Tetragonal Sr2ZrNbO6 from first principles

This crystal was derived from Sr2HfSnO6 (P4/m; itself made from SrHfO3 by substitution) by replacing Hf by Zr, then replacing Sn by Nb.

How was it computed?
VASP relaxed the cell in PBEsol, with PBE PAW potentials (O, Sr_sv, Zr_sv, Nb_sv), a 520 eV cutoff, Gaussian smearing of 0.1 eV. A copy was also relaxed with the machine-learned potential MACE-MPA-0.

Computing times, on virtual CPUs of a shared server
Method | k-points | One run
PBEsol (VASP) | 6×6×8 | 4.4 min on 2 CPUs
MACE-MPA-0 | n/a | under 1 s on 1 CPU
One run is the wall time to compute the 10-atom cell from scratch, at fixed geometry with those k-points, plus any analysis of its bands, orbitals and charges, which differs between methods.

A machine-learned potential finds that this structure, once disturbed, distorts and gains at least 9 meV per atom. The density of states is a broadened average over interpolated bands, and can be 20% or more from the value at the Fermi level itself.

Where are the atoms?
The crystal is tetragonal (P4/m). Its primitive cell in extended XYZ format, in Å:
10
Lattice="-4.0204 0 -4.0204 4.0204 0 -4.0204 0 -4.119 0" pbc="T T T"
O -2.05 -2.059 -3.616
O -0.405 -2.059 -6.071
O 0 0 0
O 0 0 -4.02
O 0.405 -2.059 -1.97
O 2.05 -2.059 -4.425
Sr 2.01 0 -2.01
Sr -2.01 0 -2.01
Nb 0 -2.059 0
Zr 0 -2.059 -4.02

What does the calculation predict?
Property | Method and value
Formation energy (eV/atom) | PBEsol gives −3.165, MACE-MPA-0 gives −3.130
Volume per atom (Å³) | PBEsol gives 13.32, MACE-MPA-0 gives 13.96
Bulk modulus (GPa) | MACE-MPA-0 gives 146
Density of states at E_F (states/eV per atom) | PBEsol gives 0.25

It has no band gap in PBEsol, and the states at the Fermi level are mainly Nb d.

What is known of its stability?
At 0 K, MACE-MPA-0 finds it unstable, with imaginary vibration in a supercell of 80 atoms (down to 102i cm⁻¹).